Relaxed structures: In4Ga3AlN8

One point defect at a time was put into In4Ga3AlN8: N vacancy (next to 1 Al, 2 Ga and 1 In); Ga vacancy (site 2 of 2). The perfect cell has 32 atoms. Its lattice was held, and the atoms relaxed.

A neutral N vacancy (next to 1 Al, 2 Ga and 1 In) in In4Ga3AlN8 (P-4), 32-atom cell, relaxed in PBEsol (VASP):
31
Lattice="4.7288 -4.7288 0 4.7288 4.7288 0 -4.7288 0 9.4159" pbc="T T T"
In 2.344 -2.327 0.014
In 0.016 -0.012 0
In 4.701 0.029 0.004
N 3.631 -3.461 1.319
N 5.837 -1.256 1.308
N 1.125 -1.217 1.387
N 3.601 1.258 1.372
Ga 4.614 -2.232 2.39
In 7.099 0 2.497
Ga 4.753 2.352 2.484
In 2.19 0.204 2.671
N 3.634 -1.22 3.69
N 5.812 1.232 3.699
N 3.665 3.466 3.673
Ga 2.374 -2.376 4.681
Al 4.746 -0.014 4.689
Ga 2.434 2.344 4.702
Al -0.061 -0.139 4.776
N 1.259 -1.093 5.72
N -1.206 1.062 5.672
N 3.513 1.05 5.721
N 1.264 3.611 5.664
In 0.019 -2.396 6.948
Ga -2.346 -0.029 6.889
Ga 2.372 -0.003 6.928
In 0.018 2.354 6.908
N 1.304 -3.665 8.07
N -1.256 -1.106 8.075
N 3.473 -1.109 8.079
N 1.278 1.101 8.097
In -2.349 2.351 9.411

A neutral Ga vacancy (site 2 of 2) in In4Ga3AlN8 (P-4), 32-atom cell, spin-polarized, relaxed in PBEsol (VASP):
{"group": "I-4", "cell": {"a": 6.688, "c": 18.832}, "sites": [["Al", "4e", 0, 0, 0.2446], ["Ga", "2d", 0, 0.5, 0.75], ["Ga", "8g", 0.2404, 0.2547, 0.6311], ["In", "2a", 0, 0, 0], ["In", "2b", 0, 0, 0.5], ["In", "4f", 0, 0.5, 0.0037], ["In", "8g", 0.2468, 0.2512, 0.3665], ["N", "8g", 0.0119, 0.2563, 0.5671], ["N", "8g", 0.0166, 0.7521, 0.8051], ["N", "8g", 0.0213, 0.2474, 0.0721], ["N", "8g", 0.0216, 0.8021, 0.3126]]}
